Relaxed structures: W3MoSe5Te3

Biaxial strain was applied to W3MoSe5Te3 in the (0001) plane. Positive strain is tensile. The atoms and the rest of the lattice relaxed, so that the only stress is the imposed one.

W3MoSe5Te3 (P3m1), -0.5% biaxial strain in the (0001) plane, relaxed in rev-vdW-DF2 (Quantum ESPRESSO):
{"group": "P3m1", "cell": {"a": 3.376, "c": 27.03}, "sites": [["Mo", "1a", 0, 0, 0.6207], ["Se", "1a", 0, 0, 0.3198], ["Se", "1a", 0, 0, 0.4425], ["Se", "1a", 0, 0, 0.935], ["Se", "1b", "1/3", "2/3", 0.5597], ["Se", "1b", "1/3", "2/3", 0.6817], ["Te", "1a", 0, 0, 0.8036], ["Te", "1b", "1/3", "2/3", 0.0571], ["Te", "1b", "1/3", "2/3", 0.1975], ["W", "1a", 0, 0, 0.1273], ["W", "1b", "1/3", "2/3", 0.3812], ["W", "1b", "1/3", "2/3", 0.8741]]}

W3MoSe5Te3 (P3m1), -1% biaxial strain in the (0001) plane, relaxed in rev-vdW-DF2 (Quantum ESPRESSO):
{"group": "P3m1", "cell": {"a": 3.359, "c": 27.095}, "sites": [["Mo", "1a", 0, 0, 0.6207], ["Se", "1a", 0, 0, 0.3197], ["Se", "1a", 0, 0, 0.4425], ["Se", "1a", 0, 0, 0.9351], ["Se", "1b", "1/3", "2/3", 0.5596], ["Se", "1b", "1/3", "2/3", 0.6817], ["Te", "1a", 0, 0, 0.8035], ["Te", "1b", "1/3", "2/3", 0.057], ["Te", "1b", "1/3", "2/3", 0.1976], ["W", "1a", 0, 0, 0.1273], ["W", "1b", "1/3", "2/3", 0.3812], ["W", "1b", "1/3", "2/3", 0.8742]]}

W3MoSe5Te3 (P3m1), -1.5% biaxial strain in the (0001) plane, relaxed in rev-vdW-DF2 (Quantum ESPRESSO):
{"group": "P3m1", "cell": {"a": 3.342, "c": 27.17}, "sites": [["Mo", "1a", 0, 0, 0.6206], ["Se", "1a", 0, 0, 0.3197], ["Se", "1a", 0, 0, 0.4427], ["Se", "1a", 0, 0, 0.9351], ["Se", "1b", "1/3", "2/3", 0.5595], ["Se", "1b", "1/3", "2/3", 0.6817], ["Te", "1a", 0, 0, 0.8033], ["Te", "1b", "1/3", "2/3", 0.057], ["Te", "1b", "1/3", "2/3", 0.1978], ["W", "1a", 0, 0, 0.1274], ["W", "1b", "1/3", "2/3", 0.3812], ["W", "1b", "1/3", "2/3", 0.8741]]}

W3MoSe5Te3 (P3m1), -1.5% biaxial strain in the (0001) plane, other dimensions held, relaxed in rev-vdW-DF2 (Quantum ESPRESSO):
{"group": "P3m1", "cell": {"a": 3.342, "c": 26.96}, "sites": [["Mo", "1a", 0, 0, 0.6206], ["Se", "1a", 0, 0, 0.3192], ["Se", "1a", 0, 0, 0.4431], ["Se", "1a", 0, 0, 0.9356], ["Se", "1b", "1/3", "2/3", 0.559], ["Se", "1b", "1/3", "2/3", 0.6821], ["Te", "1a", 0, 0, 0.8028], ["Te", "1b", "1/3", "2/3", 0.0565], ["Te", "1b", "1/3", "2/3", 0.1983], ["W", "1a", 0, 0, 0.1274], ["W", "1b", "1/3", "2/3", 0.3812], ["W", "1b", "1/3", "2/3", 0.8741]]}
